Computed properties of FeIr4Si2 (R-3m)

FeIr4Si2 was modelled from FeRh4Si2 (R-3m) by replacing Rh by Ir.

Method
VASP relaxed the cell in PBEsol, with PBE PAW potentials (Si, Fe, Ir), a 450 eV cutoff, Gaussian smearing of 0.1 eV. A copy was also relaxed with the machine-learned potential PET-OMat-S.

Computing times, on virtual CPUs of a shared Intel Xeon server
Method | k-points | One run
PBEsol (VASP) | 11×11×11 | not given
OFR2 (VASP) | 11×11×11 | not given
TPSS (VASP) | 11×11×11 | not given
PET-OMat-S | n/a | under 1 s on 1 CPU
PBEsol+DMFT (w2dynamics) | 10×10×10 | 11 min on 8 CPUs
One run is the wall time to compute the 7-atom cell from scratch, at fixed geometry with those k-points, plus any analysis of its bands, orbitals and charges, which differs between methods. DMFT's k-points and times are for primitive cells, which can have fewer atoms, and one run covers its bands and all the iterations of its loop.

The anisotropy is the energy with the spins across an axis, as a mean over such directions, less that with them along it. Here that axis is the crystal's main axis of symmetry. It is the spin-orbit part alone, with no dipolar or shape energy, for a perfectly ordered crystal at 0 K, from the magnetic force theorem on a finer k-mesh than the one listed (in the first method, 18×18×18). In tests on 17 metals, PBEsol gave the measured sign for 16, but came within a factor of two for only 10. Bulk FeIr4Si2 was computed with parallel spins. At its relaxed geometry under PBEsol, one antiparallel start ends about 60 meV per magnetic atom higher, and no other order was tried.

Properties
Property | Method and value
Formation energy (eV/atom) | PBEsol gives −0.417, PET-OMat-S gives −0.391
Spin moment per atom (μB) | PBEsol gives 0.53
Volume per atom (Å³) | PBEsol gives 13.76, PET-OMat-S gives 14.12
Magnetocrystalline anisotropy (positive for an easy axis), in meV/atom | PBEsol gives 0.168

It has no band gap in PBEsol, and the states at the Fermi level are mainly Fe d and Ir d. Dynamical mean-field theory (PBEsol+DMFT in w2dynamics; U = 6.6 eV and J = 0.82 eV on Fe d) describes the paramagnet at 600 K. Such results depend on U and J. The paramagnet is a bad metal, in which d electrons of Fe scatter too strongly to form quasiparticles, so it has no mass enhancement. It has unscreened d moments of up to 2.7 μB.

Stability
At 0 K, PET-OMat-S finds no imaginary vibration in a supercell of 28 atoms.

Structure
The crystal is trigonal (R-3m). Its primitive cell in extended XYZ format, in Å:
7
Lattice="2.0324 3.5203 0 -2.0324 3.5203 0 0 -2.3468 6.7309" pbc="T T T"
Si 0 0 4.937
Si 0 4.694 1.794
Fe 0 0 0
Ir 0 0 2.527
Ir 0 4.694 4.204
Ir 0 2.347 0.845
Ir 0 2.347 5.886